Relaxed structures: Sc2S3

In Sc2S3, one S atom in 18 (site 1 of 2) was replaced by Se or Br. All runs used one cell of 30 atoms, in which the atoms and the lattice relaxed.

Se substituting for S (site 1 of 2) in Sc2S3 (C2/m), 1 in 18, relaxed in PBEsol (VASP):
30
Lattice="1.0614 -5.4612 5.9328 1.0706 5.501 5.9678 -8.4235 0.0119 5.9327" pbc="T T T"
Sc -1.05 0.01 2.983
S 0.025 -1.78 4.43
S 0.022 1.802 4.431
S -3.2 0.015 4.45
Sc -5.301 -0.043 5.917
Sc 1.064 0.02 5.954
Se -4.18 1.88 7.346
S -1.062 -3.664 7.465
S -4.223 -1.769 7.474
S -7.328 0.013 7.45
S -0.987 0.033 7.462
S -1.04 3.728 7.497
Sc -3.148 -3.62 8.913
Sc -6.315 -1.818 8.915
Sc 0.013 -1.803 8.918
Sc -3.138 0.013 8.929
Sc -6.328 1.851 8.913
Sc 0.024 1.862 8.934
Sc -3.117 3.703 8.966
S -5.251 -3.684 10.341
S -2.065 -1.76 10.372
S -5.304 0.026 10.369
S 1.028 0.024 10.388
S -2.069 1.811 10.376
S -5.241 3.699 10.363
Sc -1.022 0.042 11.903
S -6.324 -1.748 13.403
S -3.077 0.057 13.411
S -6.32 1.83 13.411
Sc -5.243 0.041 14.849

Br substituting for S (site 1 of 2) in Sc2S3 (C2/m), 1 in 18, relaxed in PBEsol (VASP):
30
Lattice="1.0643 -5.4325 5.9183 1.0832 5.5079 5.9844 -8.3832 0.0213 5.9156" pbc="T T T"
Sc -1.032 0.021 2.979
S 0.029 -1.766 4.438
S -3.172 0.044 4.478
S 0.002 1.818 4.461
Sc -5.335 -0.107 5.841
Sc 1.072 0.035 5.954
Br -4.141 1.924 7.298
S -1.039 -3.622 7.436
S -4.181 -1.724 7.447
S -7.295 0.043 7.427
S -0.988 0.064 7.464
S -1.012 3.739 7.503
Sc -3.127 -3.585 8.886
Sc -6.279 -1.796 8.892
Sc 0.026 -1.774 8.903
Sc -6.361 1.872 8.932
Sc 0.053 1.887 8.947
Sc -3.071 -0.013 8.962
Sc -3.023 3.783 9.017
S -5.225 -3.662 10.332
S -5.256 0.064 10.332
S -5.204 3.674 10.348
S -2.041 -1.751 10.39
S 1.058 0.042 10.385
S -2.064 1.835 10.371
Sc -0.974 0.087 11.911
S -6.26 -1.726 13.368
S -3.034 0.083 13.41
S -6.263 1.871 13.384
Sc -5.207 0.081 14.82
